Monoclinic Ag3CrF7 from first principles

This crystal was modelled from Ag3MnF7 (Cm) by replacing Mn by Ti, then replacing Ti by Cr.

Our DFT code relaxed the cell in PBEsol, with our DFT code's soft PAW datasets, plane waves to 420 eV, Gaussian smearing of 0.1 eV.

Computing times, on virtual CPUs of a shared AMD EPYC server
Method | k-points | One run
PBEsol (our DFT code) | 6×6×6 | 2.1 min on 1 CPU
r2SCAN (VASP) | 6×6×6 | not given
HSE06 (our DFT code) | 6×6×6 | 6.8 min on 8 CPUs
PBEsol+DMFT (w2dynamics) | 6×6×6 | not given
One run is the wall time to compute the 11-atom cell from scratch, at fixed geometry with those k-points, plus any analysis of its bands, orbitals and charges, which differs between methods. DMFT's k-points and times are for primitive cells, which can have fewer atoms, and one run covers its bands and all the iterations of its loop.

PBEsol often misses the gap of magnetic compounds like this one. The density of states is a broadened average over interpolated bands, and can be 20% or more from the value at the Fermi level itself. Bulk Ag3CrF7 was computed with parallel spins. At its relaxed geometry under PBEsol, the lower of two antiparallel starts ends about 35 meV per magnetic atom higher, and no other order was tried.

Monoclinic, Cm (No. 8), with a = 8.622 Å, b = 6.998 Å, c = 6.005 Å, β = 124.1°
F 2a (0.604, 0, 0.788), 2a (0.403, 0, 0.199), 2a (0.010, 0, 0.715), 4b (0.331, 0.188, 0.765), 4b (0.155, 0.308, 0.202)
Cr 2a (0.494, 0, 0.980)
Ag 2a (0.949, 0, 0.028), 4b (0.493, 0.276, 0.453)

Method | Formation energy (eV/atom) | Spin moment per atom (μB) | Volume per atom (Å³) | Density of states within 0.4 eV of E_F (states/eV per atom)
PBEsol | −1.607 | 0.18 | 13.63 | 0.44

It has no band gap in PBEsol, and the states at the Fermi level are mainly Cr d and F p. r2SCAN in our DFT code has no result, as it relaxes the parent to another structure. The machine-learned potential SevenNet-0 has no result, as it relaxes the crystal to another structure. Dynamical mean-field theory (PBEsol+DMFT in w2dynamics; U = 5.7 eV and J = 0.7 eV on Cr d; a static U of 12 eV on F p) describes the paramagnet at 600 K. Such results depend on U and J, and some true Mott insulators stay metals. The paramagnet is a metal whose carriers scatter off the localised d electrons of Cr, so no mass enhancement is given. It has unscreened d moments of up to 2.9 μB.